Relaxed structures: MoGe11N16

A second Mo atom was put on Ge sites at different distances from the first, in Mo-doped Ge3N4. All runs used one cell of 28 atoms, in which the atoms and the lattice relaxed.

MoGe11N16 (P2/m), spin-polarized, relaxed in r2SCAN:
{"group": "P2/m", "cell": {"a": 5.836, "b": 5.854, "c": 8.283, "beta": 90.06}, "sites": [["Ge", "1b", 0, 0.5, 0], ["Ge", "1c", 0, 0, 0.5], ["Ge", "1e", 0.5, 0.5, 0], ["Ge", "2m", 0.2496, 0, 0.8784], ["Ge", "2n", 0.245, 0.5, 0.6269], ["Ge", "4o", 0.2491, 0.2511, 0.2477], ["Mo", "1g", 0.5, 0, 0.5], ["N", "2m", 0.0171, 0, 0.2587], ["N", "2m", 0.4831, 0, 0.2479], ["N", "2n", 0.0166, 0.5, 0.2384], ["N", "2n", 0.4844, 0.5, 0.2412], ["N", "4o", 0.2436, 0.2426, 0.491], ["N", "4o", 0.2484, 0.2676, 0.0079]]}

MoGe11N16 (P2/m), spin-polarized, relaxed in PBEsol:
{"group": "P2/m", "cell": {"a": 5.841, "b": 5.865, "c": 8.292, "beta": 90.18}, "sites": [["Ge", "1b", 0, 0.5, 0], ["Ge", "1c", 0, 0, 0.5], ["Ge", "1e", 0.5, 0.5, 0], ["Ge", "2m", 0.2489, 0, 0.8782], ["Ge", "2n", 0.2451, 0.5, 0.6269], ["Ge", "4o", 0.2497, 0.251, 0.2482], ["Mo", "1g", 0.5, 0, 0.5], ["N", "2m", 0.0184, 0, 0.2586], ["N", "2m", 0.4853, 0, 0.2502], ["N", "2n", 0.0169, 0.5, 0.2387], ["N", "2n", 0.4842, 0.5, 0.2412], ["N", "4o", 0.2455, 0.2411, 0.4917], ["N", "4o", 0.2486, 0.2674, 0.008]]}

MoGe5N8 (Pmma), close pair, spin-polarized, relaxed in r2SCAN:
{"group": "Pmma", "cell": {"a": 5.75, "b": 5.923, "c": 8.384}, "sites": [["Ge", "2b", 0, 0.5, 0], ["Ge", "2e", 0.25, 0, 0.8823], ["Ge", "2f", 0.25, 0.5, 0.628], ["Ge", "4k", 0.25, 0.2523, 0.2461], ["Mo", "2c", 0, 0, 0.5], ["N", "4i", 0.0169, 0, 0.2508], ["N", "4j", 0.0153, 0.5, 0.2378], ["N", "4k", 0.25, 0.2519, 0.492], ["N", "4k", 0.25, 0.2679, 0.0087]]}

MoGe5N8 (Pmma), close pair, spin-polarized, relaxed in PBEsol:
{"group": "Pmma", "cell": {"a": 5.747, "b": 5.929, "c": 8.394}, "sites": [["Ge", "2b", 0, 0.5, 0], ["Ge", "2e", 0.25, 0, 0.882], ["Ge", "2f", 0.25, 0.5, 0.6277], ["Ge", "4k", 0.25, 0.2522, 0.2468], ["Mo", "2c", 0, 0, 0.5], ["N", "4i", 0.0161, 0, 0.2526], ["N", "4j", 0.0152, 0.5, 0.2379], ["N", "4k", 0.25, 0.2505, 0.4922], ["N", "4k", 0.25, 0.2675, 0.0089]]}

MoGe5N8 (Pm), middle pair, spin-polarized, relaxed in r2SCAN:
{"group": "Pm", "cell": {"a": 5.88, "b": 5.867, "c": 8.346, "beta": 90.44}, "sites": [["Ge", "1a", 0.2626, 0, 0.1199], ["Ge", "1a", 0.5019, 0, 0.7482], ["Ge", "1a", 0.9987, 0, 0.5036], ["Ge", "1b", 0.2497, 0.5, 0.6272], ["Ge", "1b", 0.4941, 0.5, 0.9994], ["Ge", "1b", 0.7449, 0.5, 0.6285], ["Ge", "2c", 0.0006, 0.2487, 0.8682], ["Ge", "2c", 0.4956, 0.248, 0.3796], ["Mo", "1a", 0.7588, 0, 0.1283], ["Mo", "1b", 0.9945, 0.5, 0.2492], ["N", "1a", 0.2359, 0, 0.8814], ["N", "1a", 0.2637, 0, 0.3663], ["N", "1a", 0.7292, 0, 0.3801], ["N", "1a", 0.7723, 0, 0.8715], ["N", "1b", 0.2328, 0.5, 0.8624], ["N", "1b", 0.2651, 0.5, 0.3879], ["N", "1b", 0.7255, 0.5, 0.3879], ["N", "1b", 0.7652, 0.5, 0.8666], ["N", "2c", 0.0002, 0.2687, 0.6319], ["N", "2c", 0.016, 0.2469, 0.1116], ["N", "2c", 0.494, 0.2419, 0.1354], ["N", "2c", 0.4962, 0.2667, 0.6191]]}

MoGe5N8 (Pm), middle pair, spin-polarized, relaxed in PBEsol:
{"group": "Pm", "cell": {"a": 5.872, "b": 5.875, "c": 8.363, "beta": 90.29}, "sites": [["Ge", "1a", 0.4999, 0, 0.2507], ["Ge", "1a", 0.7377, 0, 0.8794], ["Ge", "1a", 0.9997, 0, 0.497], ["Ge", "1b", 0.2552, 0.5, 0.3715], ["Ge", "1b", 0.5044, 0.5, 0.0012], ["Ge", "1b", 0.7502, 0.5, 0.373], ["Ge", "2c", 0.0008, 0.2487, 0.1319], ["Ge", "2c", 0.5037, 0.2479, 0.6206], ["Mo", "1a", 0.2369, 0, 0.8713], ["Mo", "1b", 0.0061, 0.5, 0.7491], ["N", "1a", 0.23, 0, 0.1259], ["N", "1a", 0.2677, 0, 0.6235], ["N", "1a", 0.7358, 0, 0.6344], ["N", "1a", 0.7669, 0, 0.1172], ["N", "1b", 0.2351, 0.5, 0.1335], ["N", "1b", 0.2724, 0.5, 0.6124], ["N", "1b", 0.734, 0.5, 0.6132], ["N", "1b", 0.7677, 0.5, 0.1369], ["N", "2c", 0.5011, 0.2392, 0.8663], ["N", "2c", 0.5039, 0.2658, 0.3809], ["N", "2c", 0.9911, 0.2495, 0.8869], ["N", "2c", 0.9997, 0.2682, 0.3683]]}

MoGe5N8 (Pmna), far pair, spin-polarized, relaxed in r2SCAN:
{"group": "Pmna", "cell": {"a": 5.902, "b": 5.862, "c": 8.339}, "sites": [["Ge", "2a", 0, 0, 0], ["Ge", "4g", 0.25, 0.2483, 0.25], ["Ge", "4h", 0, 0.2451, 0.6235], ["Mo", "2d", 0, 0.5, 0], ["N", "4h", 0, 0.0172, 0.238], ["N", "4h", 0, 0.4836, 0.2512], ["N", "8i", 0.2406, 0.2426, 0.0085]]}

MoGe5N8 (Pmna), far pair, spin-polarized, relaxed in PBEsol (doubtful):
{"group": "Pmna", "cell": {"a": 5.92, "b": 5.855, "c": 8.338}, "sites": [["Ge", "2a", 0, 0, 0], ["Ge", "4g", 0.25, 0.2486, 0.25], ["Ge", "4h", 0, 0.2449, 0.6236], ["Mo", "2d", 0, 0.5, 0], ["N", "4h", 0, 0.0179, 0.2383], ["N", "4h", 0, 0.4855, 0.2471], ["N", "8i", 0.239, 0.2457, 0.0079]]}
